Relaxed structures: SnO2

Biaxial strain was applied to SnO2 in the (001) plane. Positive strain is tensile. The atoms and the rest of the lattice relaxed, so that the only stress is the imposed one.

SnO2 (P42/mnm), +1% biaxial strain in the (001) plane, relaxed in PBEsol (Quantum ESPRESSO):
{"group": "P4_2/mnm", "cell": {"a": 4.818, "c": 3.191}, "sites": [["O", "4f", 0.1937, 0.8063, 0.5], ["Sn", "2a", 0, 0, 0]]}

SnO2 (P42/mnm), +2% biaxial strain in the (001) plane, relaxed in PBEsol (Quantum ESPRESSO):
{"group": "P4_2/mnm", "cell": {"a": 4.866, "c": 3.171}, "sites": [["O", "4f", 0.1935, 0.8065, 0.5], ["Sn", "2a", 0, 0, 0]]}
